Computed properties of Zr3TiS4Se4 (P3m1)

This crystal was modelled from Hf3TiS4Se4 (P3m1; itself made from HfS2 by substitution) by replacing Hf by Zr.

Method
Structure relaxed by PBE+D3(BJ) in our DFT code. Also run on that structure: the hybrid r2SCAN0 (our DFT code). Relaxed separately: the machine-learned potential PET-MAD-S 1.6+D3(BJ).

Computing times, on virtual CPUs of a shared Intel Xeon (Granite Rapids) server
Method | k-points | One run
PBE+D3(BJ) (our DFT code) | 8×8×1 | 59 s on 1 CPU
GLLB-SC (GPAW) | 8×8×1 | not given
r2SCAN0 (our DFT code) | 5×5×1 | 4.4 min on 2 CPUs
PET-MAD-S 1.6+D3(BJ) | n/a | under 1 s on 1 CPU
One run is the wall time to compute the 12-atom cell from scratch, at fixed geometry with those k-points, plus any analysis of its bands, orbitals and charges, which differs between methods.

The r2SCAN0 k-mesh misses a band edge, which was reached by a step of 0.08 eV along the PBE+D3(BJ) bands. The formation energy's elemental references include the S8 molecule.

Properties
Property | PBE+D3(BJ) | r2SCAN0 | PET-MAD-S 1.6+D3(BJ)
Band gap (eV) | 0.12 | 1.66 | n/a
Formation energy (eV/atom) | −1.434 | n/a | −1.644
Volume per atom (Å³) | 22.21 | n/a | 23.11
Bulk modulus (GPa) | n/a | n/a | 36

Stability
At 0 K, PBE+D3(BJ) finds it unstable, with imaginary vibration at the zone centre (down to 52i cm⁻¹).

Structure
data_Zr3TiS4Se4
_symmetry_space_group_name_H-M 'P3m1'
_symmetry_Int_Tables_number 156
_cell_length_a 3.633
_cell_length_b 3.633
_cell_length_c 23.317
_cell_angle_alpha 90
_cell_angle_beta 90
_cell_angle_gamma 120
loop_
_atom_site_label
_atom_site_fract_x
_atom_site_fract_y
_atom_site_fract_z
S1 0.3333 0.6667 0.934
S2 0.6667 0.3333 0.5611
S3 0.3333 0.6667 0.6803
S4 0.3333 0.6667 0.1877
Ti1 0 0 0.5077
Se1 0.6667 0.3333 0.8132
Se2 0.6667 0.3333 0.3209
Se3 0.3333 0.6667 0.4414
Se4 0.6667 0.3333 0.067
Zr1 0 0 0.9955
Zr2 0 0 0.7417
Zr3 0 0 0.2493